Relaxed structures: Li2ZnSi

In Li2ZnSi, one Zn atom in 18 was replaced by Al or Ga. All runs used one cell of 72 atoms, in which the atoms and the lattice relaxed.

Li2ZnSi (P-3m1), relaxed in r2SCAN (our DFT code):
{"group": "P-3m1", "cell": {"a": 4.184, "c": 8.233}, "sites": [["Li", "2d", "1/3", "2/3", 0.084], ["Li", "2d", "1/3", "2/3", 0.4161], ["Si", "2d", "1/3", "2/3", 0.75], ["Zn", "2c", 0, 0, 0.2502]]}

Li2ZnSi (P-3m1), relaxed in PBEsol (our DFT code):
{"group": "P-3m1", "cell": {"a": 4.163, "c": 8.14}, "sites": [["Li", "2d", "1/3", "2/3", 0.0829], ["Li", "2d", "1/3", "2/3", 0.4171], ["Si", "2d", "1/3", "2/3", 0.75], ["Zn", "2c", 0, 0, 0.2501]]}

Li2ZnSi (P-3m1), relaxed in BEEF-vdW (VASP):
{"group": "P-3m1", "cell": {"a": 4.228, "c": 8.108}, "sites": [["Li", "2d", "1/3", "2/3", 0.0824], ["Li", "2d", "1/3", "2/3", 0.4178], ["Si", "2d", "1/3", "2/3", 0.7501], ["Zn", "2c", 0, 0, 0.2502]]}

Li2ZnSi (P-3m1), relaxed in HSE06 (our DFT code):
{"group": "P-3m1", "cell": {"a": 4.22, "c": 8.179}, "sites": [["Li", "2d", "1/3", "2/3", 0.0835], ["Li", "2d", "1/3", "2/3", 0.4167], ["Si", "2d", "1/3", "2/3", 0.75], ["Zn", "2c", 0, 0, 0.2501]]}

Al substituting for Zn in Li2ZnSi (P-3m1), 1 in 18, relaxed in r2SCAN (our DFT code):
{"group": "R3m", "cell": {"a": 12.57, "c": 24.684}, "sites": [["Al", "3a", 0, 0, 0.9166], ["Li", "9b", 0.1043, 0.5521, 0.5268], ["Li", "9b", 0.1044, 0.5522, 0.6398], ["Li", "9b", 0.11, 0.22, 0.6392], ["Li", "9b", 0.1102, 0.2204, 0.5275], ["Li", "9b", 0.1108, 0.2216, 0.1944], ["Li", "9b", 0.1109, 0.2219, 0.3058], ["Li", "9b", 0.2198, 0.1099, 0.3619], ["Li", "9b", 0.22, 0.11, 0.1381], ["Li", "9b", 0.2209, 0.1105, 0.8051], ["Li", "9b", 0.2214, 0.1107, 0.0279], ["Li", "9b", 0.2218, 0.4436, 0.1388], ["Li", "9b", 0.222, 0.4439, 0.3615], ["Si", "9b", 0.1109, 0.5555, 0.4165], ["Si", "9b", 0.111, 0.5555, 0.7499], ["Si", "9b", 0.1111, 0.5555, 0.0837], ["Si", "9b", 0.2213, 0.4426, 0.5832], ["Si", "9b", 0.2213, 0.1107, 0.25], ["Si", "9b", 0.2217, 0.1109, 0.5834], ["Zn", "3a", 0, 0, 0.0824], ["Zn", "3a", 0, 0, 0.2503], ["Zn", "3a", 0, 0, 0.4177], ["Zn", "3a", 0, 0, 0.5831], ["Zn", "3a", 0, 0, 0.7497], ["Zn", "18c", 0, 0.3334, 0.7498], ["Zn", "18c", 0.0008, 0.3323, 0.2501]]}

Al substituting for Zn in Li2ZnSi (P-3m1), 1 in 18, relaxed in PBEsol (our DFT code):
{"group": "R3m", "cell": {"a": 12.507, "c": 24.407}, "sites": [["Al", "3a", 0, 0, 0.9169], ["Li", "9b", 0.1044, 0.5522, 0.64], ["Li", "9b", 0.1045, 0.5522, 0.5266], ["Li", "9b", 0.1102, 0.2203, 0.6395], ["Li", "9b", 0.1102, 0.2205, 0.5272], ["Li", "9b", 0.1109, 0.2218, 0.1941], ["Li", "9b", 0.111, 0.222, 0.3062], ["Li", "9b", 0.2199, 0.11, 0.3616], ["Li", "9b", 0.2201, 0.11, 0.1384], ["Li", "9b", 0.2211, 0.1106, 0.8055], ["Li", "9b", 0.2216, 0.1108, 0.0275], ["Li", "9b", 0.2218, 0.4435, 0.139], ["Li", "9b", 0.2219, 0.4439, 0.3612], ["Si", "9b", 0.1109, 0.5555, 0.4166], ["Si", "9b", 0.111, 0.5555, 0.7499], ["Si", "9b", 0.1111, 0.5555, 0.0837], ["Si", "9b", 0.2209, 0.4418, 0.5832], ["Si", "9b", 0.2212, 0.1106, 0.25], ["Si", "9b", 0.2217, 0.1109, 0.5834], ["Zn", "3a", 0, 0, 0.082], ["Zn", "3a", 0, 0, 0.2503], ["Zn", "3a", 0, 0, 0.4177], ["Zn", "3a", 0, 0, 0.5834], ["Zn", "3a", 0, 0, 0.7496], ["Zn", "18c", 0, 0.3334, 0.7498], ["Zn", "18c", 0.0009, 0.3323, 0.2501]]}

Al substituting for Zn in Li2ZnSi (P-3m1), 1 in 18, relaxed in BEEF-vdW (VASP):
{"group": "R3m", "cell": {"a": 12.695, "c": 24.315}, "sites": [["Al", "3a", 0, 0, 0.9152], ["Li", "9b", 0.1039, 0.5519, 0.5269], ["Li", "9b", 0.1081, 0.554, 0.6402], ["Li", "9b", 0.1091, 0.2183, 0.64], ["Li", "9b", 0.1096, 0.2193, 0.306], ["Li", "9b", 0.1099, 0.555, 0.8604], ["Li", "9b", 0.1107, 0.5554, 0.1939], ["Li", "9b", 0.2187, 0.1094, 0.1392], ["Li", "9b", 0.219, 0.1095, 0.8054], ["Li", "9b", 0.221, 0.442, 0.3608], ["Li", "9b", 0.2218, 0.4436, 0.6939], ["Li", "9b", 0.2219, 0.4438, 0.028], ["Li", "9b", 0.2222, 0.4443, 0.1391], ["Si", "9b", 0.1109, 0.5555, 0.4166], ["Si", "9b", 0.1111, 0.2222, 0.0833], ["Si", "9b", 0.1111, 0.5556, 0.0836], ["Si", "9b", 0.2215, 0.1107, 0.2501], ["Si", "9b", 0.2217, 0.1109, 0.5833], ["Si", "9b", 0.222, 0.444, 0.5832], ["Zn", "3a", 0, 0, 0.0814], ["Zn", "3a", 0, 0, 0.2488], ["Zn", "3a", 0, 0, 0.4164], ["Zn", "3a", 0, 0, 0.5825], ["Zn", "3a", 0, 0, 0.7484], ["Zn", "18c", 0, 0.3334, 0.417], ["Zn", "18c", 0.0006, 0.3322, 0.2506]]}

Al substituting for Zn in Li2ZnSi (P-3m1), 1 in 18, relaxed in HSE06 (our DFT code):
{"group": "R3m", "cell": {"a": 12.67, "c": 24.513}, "sites": [["Al", "3a", 0, 0, 0.9166], ["Li", "9b", 0.1049, 0.5524, 0.5267], ["Li", "9b", 0.1049, 0.5525, 0.6398], ["Li", "9b", 0.11, 0.22, 0.6393], ["Li", "9b", 0.1101, 0.2201, 0.5273], ["Li", "9b", 0.1108, 0.2216, 0.1943], ["Li", "9b", 0.1108, 0.2217, 0.3059], ["Li", "9b", 0.22, 0.11, 0.3615], ["Li", "9b", 0.2201, 0.1101, 0.1386], ["Li", "9b", 0.2206, 0.1103, 0.8053], ["Li", "9b", 0.2211, 0.1105, 0.0277], ["Li", "9b", 0.2219, 0.4437, 0.1391], ["Li", "9b", 0.2219, 0.4438, 0.3611], ["Si", "9b", 0.1109, 0.5555, 0.4164], ["Si", "9b", 0.1111, 0.5555, 0.0836], ["Si", "9b", 0.1111, 0.5555, 0.7499], ["Si", "9b", 0.2215, 0.1107, 0.2501], ["Si", "9b", 0.2217, 0.1109, 0.5834], ["Si", "9b", 0.2221, 0.4442, 0.5832], ["Zn", "3a", 0, 0, 0.0826], ["Zn", "3a", 0, 0, 0.2501], ["Zn", "3a", 0, 0, 0.4176], ["Zn", "3a", 0, 0, 0.5835], ["Zn", "3a", 0, 0, 0.7493], ["Zn", "18c", 0, 0.3334, 0.7499], ["Zn", "18c", 0.0006, 0.3322, 0.25]]}

Ga substituting for Zn in Li2ZnSi (P-3m1), 1 in 18, relaxed in r2SCAN (our DFT code):
{"group": "R3m", "cell": {"a": 12.556, "c": 24.703}, "sites": [["Ga", "3a", 0, 0, 0.9164], ["Li", "9b", 0.1072, 0.5536, 0.5269], ["Li", "9b", 0.1074, 0.5537, 0.6398], ["Li", "9b", 0.1099, 0.2198, 0.6394], ["Li", "9b", 0.11, 0.2199, 0.5273], ["Li", "9b", 0.1108, 0.2217, 0.1944], ["Li", "9b", 0.1109, 0.2218, 0.3057], ["Li", "9b", 0.2207, 0.1104, 0.3617], ["Li", "9b", 0.2209, 0.1104, 0.1384], ["Li", "9b", 0.2218, 0.4437, 0.1386], ["Li", "9b", 0.2218, 0.1109, 0.8048], ["Li", "9b", 0.2219, 0.4439, 0.3614], ["Li", "9b", 0.2222, 0.1111, 0.0284], ["Si", "9b", 0.111, 0.5555, 0.4166], ["Si", "9b", 0.1111, 0.2222, 0.4168], ["Si", "9b", 0.1111, 0.5556, 0.75], ["Si", "9b", 0.2215, 0.1108, 0.25], ["Si", "9b", 0.2217, 0.4434, 0.5833], ["Si", "9b", 0.2218, 0.1109, 0.5834], ["Zn", "3a", 0, 0, 0.0828], ["Zn", "3a", 0, 0, 0.2502], ["Zn", "3a", 0, 0, 0.4172], ["Zn", "3a", 0, 0, 0.5834], ["Zn", "3a", 0, 0, 0.7496], ["Zn", "18c", 0.0001, 0.3334, 0.0831], ["Zn", "18c", 0.0001, 0.3321, 0.2501]]}

Ga substituting for Zn in Li2ZnSi (P-3m1), 1 in 18, relaxed in PBEsol (our DFT code):
{"group": "R3m", "cell": {"a": 12.494, "c": 24.427}, "sites": [["Ga", "3a", 0, 0, 0.9167], ["Li", "9b", 0.1072, 0.5536, 0.5267], ["Li", "9b", 0.1072, 0.5536, 0.64], ["Li", "9b", 0.11, 0.2201, 0.6397], ["Li", "9b", 0.1101, 0.2202, 0.527], ["Li", "9b", 0.1109, 0.2218, 0.1941], ["Li", "9b", 0.111, 0.2219, 0.3061], ["Li", "9b", 0.2208, 0.1104, 0.3613], ["Li", "9b", 0.221, 0.1105, 0.1387], ["Li", "9b", 0.2218, 0.4435, 0.1388], ["Li", "9b", 0.2219, 0.4437, 0.3611], ["Li", "9b", 0.222, 0.111, 0.8051], ["Li", "9b", 0.2222, 0.4443, 0.6946], ["Si", "9b", 0.111, 0.5555, 0.4167], ["Si", "9b", 0.1111, 0.2222, 0.4168], ["Si", "9b", 0.1111, 0.5556, 0.75], ["Si", "9b", 0.2214, 0.4428, 0.5833], ["Si", "9b", 0.2214, 0.1107, 0.25], ["Si", "9b", 0.2218, 0.1109, 0.5833], ["Zn", "3a", 0, 0, 0.0826], ["Zn", "3a", 0, 0, 0.2502], ["Zn", "3a", 0, 0, 0.4173], ["Zn", "3a", 0, 0, 0.5834], ["Zn", "3a", 0, 0, 0.7494], ["Zn", "18c", 0.0001, 0.3334, 0.0831], ["Zn", "18c", 0.0002, 0.3322, 0.2501]]}

Ga substituting for Zn in Li2ZnSi (P-3m1), 1 in 18, relaxed in BEEF-vdW (VASP):
{"group": "R3m", "cell": {"a": 12.688, "c": 24.342}, "sites": [["Ga", "3a", 0, 0, 0.9158], ["Li", "9b", 0.1052, 0.5526, 0.5269], ["Li", "9b", 0.109, 0.5545, 0.6403], ["Li", "9b", 0.1093, 0.2187, 0.6401], ["Li", "9b", 0.1097, 0.2194, 0.3059], ["Li", "9b", 0.1101, 0.555, 0.8603], ["Li", "9b", 0.1106, 0.2212, 0.5267], ["Li", "9b", 0.2191, 0.1096, 0.1393], ["Li", "9b", 0.2195, 0.1097, 0.8052], ["Li", "9b", 0.2211, 0.4421, 0.3608], ["Li", "9b", 0.2215, 0.443, 0.6943], ["Li", "9b", 0.2218, 0.4437, 0.028], ["Li", "9b", 0.2219, 0.4439, 0.1388], ["Si", "9b", 0.111, 0.5555, 0.4167], ["Si", "9b", 0.1111, 0.2221, 0.0833], ["Si", "9b", 0.1111, 0.2222, 0.4167], ["Si", "9b", 0.2215, 0.1107, 0.2501], ["Si", "9b", 0.2217, 0.1109, 0.5832], ["Si", "9b", 0.2219, 0.4438, 0.5832], ["Zn", "3a", 0, 0, 0.0819], ["Zn", "3a", 0, 0, 0.2488], ["Zn", "3a", 0, 0, 0.4165], ["Zn", "3a", 0, 0, 0.583], ["Zn", "3a", 0, 0, 0.7483], ["Zn", "18c", 0, 0.3333, 0.7504], ["Zn", "18c", 0.0001, 0.3321, 0.2505]]}

Ga substituting for Zn in Li2ZnSi (P-3m1), 1 in 18, relaxed in HSE06 (our DFT code):
{"group": "R3m", "cell": {"a": 12.66, "c": 24.529}, "sites": [["Ga", "3a", 0, 0, 0.9161], ["Li", "9b", 0.1069, 0.5535, 0.5268], ["Li", "9b", 0.1072, 0.5536, 0.6398], ["Li", "9b", 0.1098, 0.2196, 0.6396], ["Li", "9b", 0.1098, 0.2196, 0.5271], ["Li", "9b", 0.1107, 0.2215, 0.1943], ["Li", "9b", 0.1108, 0.2216, 0.3058], ["Li", "9b", 0.2207, 0.1104, 0.3614], ["Li", "9b", 0.2208, 0.1104, 0.1388], ["Li", "9b", 0.2215, 0.1108, 0.8051], ["Li", "9b", 0.2218, 0.4437, 0.1389], ["Li", "9b", 0.2219, 0.4437, 0.3611], ["Li", "9b", 0.2219, 0.111, 0.0282], ["Si", "9b", 0.111, 0.5555, 0.4166], ["Si", "9b", 0.1111, 0.2222, 0.0833], ["Si", "9b", 0.1111, 0.2222, 0.4168], ["Si", "9b", 0.2215, 0.1108, 0.2501], ["Si", "9b", 0.2217, 0.1109, 0.5834], ["Si", "9b", 0.2222, 0.1111, 0.9167], ["Zn", "3a", 0, 0, 0.083], ["Zn", "3a", 0, 0, 0.2501], ["Zn", "3a", 0, 0, 0.4173], ["Zn", "3a", 0, 0, 0.5835], ["Zn", "3a", 0, 0, 0.7494], ["Zn", "18c", 0.0001, 0.3333, 0.0833], ["Zn", "18c", 0.0013, 0.3346, 0.9166]]}
